Crystal record: K2CoPtF6 (P4/mmm)

K2CoPtF6 was derived from K2CoNiF6 (P4/mmm; itself made from KNiF3 by substitution) by replacing Ni by Pt.

How was it computed?
Structure relaxed by PBEsol in the program Quantum ESPRESSO. Also run on that structure: r2SCAN (VASP). Relaxed separately: the machine-learned potential CHGNet 0.3.0.

Computing times, on virtual CPUs of a shared server
Method | k-points | One run
PBEsol (Quantum ESPRESSO) | 8×8×4 | 3.4 min on 8 CPUs
r2SCAN (VASP) | 8×8×4 | not given
CHGNet 0.3.0 | n/a | under 1 s on 1 CPU
One run is the wall time to compute the 10-atom cell from scratch, at fixed geometry with those k-points, plus any analysis of its bands, orbitals and charges, which differs between methods.

A machine-learned potential finds that this structure, once disturbed, distorts and gains at least 9 meV per atom. PBEsol often misses the gap of magnetic compounds like this one. The density of states is a broadened average over interpolated bands, and can be 20% or more from the value at the Fermi level itself. The spins were started parallel, and another order may lie lower. A review of the runs doubts the spin moment per atom and density of states from PBEsol (Quantum ESPRESSO) and r2SCAN (VASP), as a missing or small moment may come from starting with too little spin, or none.

Where are the atoms?
data_K2CoPtF6
_symmetry_space_group_name_H-M 'P4/mmm'
_symmetry_Int_Tables_number 123
_cell_length_a 4.142
_cell_length_b 4.142
_cell_length_c 8.553
_cell_angle_alpha 90
_cell_angle_beta 90
_cell_angle_gamma 90
loop_
_atom_site_label
_atom_site_fract_x
_atom_site_fract_y
_atom_site_fract_z
F1 0.5 0.5 0.2268
F2 0 0.5 0
F3 0 0.5 0.5
K1 0 0 0.2346
Co1 0.5 0.5 0
Pt1 0.5 0.5 0.5

What does the calculation predict?
Formation energy (eV/atom): PBEsol gives −1.814
Spin moment per atom (μB): PBEsol gives 0.25, r2SCAN gives 0.23
Volume per atom (Å³): PBEsol gives 14.67, CHGNet 0.3.0 gives 15.27
Density of states at E_F (states/eV per atom): PBEsol gives 0.71, r2SCAN gives 0.57

It has no band gap in PBEsol, and the states at the Fermi level are mainly Co d. Local-orbital PBE in the program CP2K has no result, as it didn't converge within the allowed steps.

What is known of its stability?
At 0 K, CHGNet 0.3.0 finds it unstable, with imaginary vibration at the zone centre (down to 169i cm⁻¹).